Relaxed structures: HfSi

Films of HfSi with (001) faces were cut to different thicknesses. Each has the bulk's composition, and bare surfaces. The in-plane lattice was held at the bulk's, and all atoms relaxed.

The (001) surface of HfSi (Pnma), 5.2 Å film, relaxed in r2SCAN (VASP):
8
Lattice="6.8639 0 0 0 3.769 0 0 0 17.0657" pbc="T T F"
Si 0.261 0.942 6.44
Hf 2.268 2.827 6.758
Si 6.591 2.827 7.819
Hf 4.608 0.942 7.873
Hf 1.176 0.942 9.193
Si 3.159 2.827 9.247
Hf 5.699 2.827 10.308
Si 3.693 0.942 10.626

The (001) surface of HfSi (Pnma), 7.8 Å film, relaxed in r2SCAN (VASP):
12
Lattice="6.8639 0 0 0 3.769 0 0 0 19.6709" pbc="T T F"
Si 0.177 0.942 6.446
Hf 2.223 2.827 6.69
Hf 4.558 0.942 7.83
Si 6.576 2.827 7.864
Si 3.132 2.827 9.136
Hf 1.2 0.942 9.212
Si 3.732 0.942 10.535
Hf 5.664 2.827 10.459
Si 0.288 0.942 11.807
Hf 2.306 2.827 11.841
Hf 4.641 0.942 12.981
Si 6.687 2.827 13.225
